Relaxed structures: Ga2SbBi

Films of Ga2SbBi with (11-20) faces were cut to different thicknesses. Each has the bulk's composition, and bare surfaces. Indices refer to the conventional cell of the ordered crystal (R3m). On the cubic axes of the simpler crystal in which Sb and Bi aren't told apart, (11-20) is of the type {110}. The in-plane lattice was held at the bulk's, and all atoms relaxed.

The (11-20) surface of Ga2SbBi (R3m), 8.9 Å film, relaxed in PBE (Quantum ESPRESSO):
16
Lattice="7.7513 -0.0001 0 -2.5767 7.2994 0 0 0 19.7123" pbc="T T F"
Bi 1.318 4.534 6.091
Sb 6.487 0.904 6.297
Ga 1.569 7.119 7.037
Ga -1.048 3.473 7.066
Ga 2.478 3.782 8.521
Ga 7.566 0.077 8.642
Sb 5.037 4.654 8.805
Bi 2.455 1.006 8.854
Sb 6.326 1.004 10.907
Bi 1.166 4.656 10.858
Ga 6.277 3.727 11.071
Ga 3.766 0.132 11.191
Ga -2.336 7.122 12.646
Ga 2.858 3.469 12.675
Sb 5.199 4.554 13.415
Bi 2.607 0.884 13.621
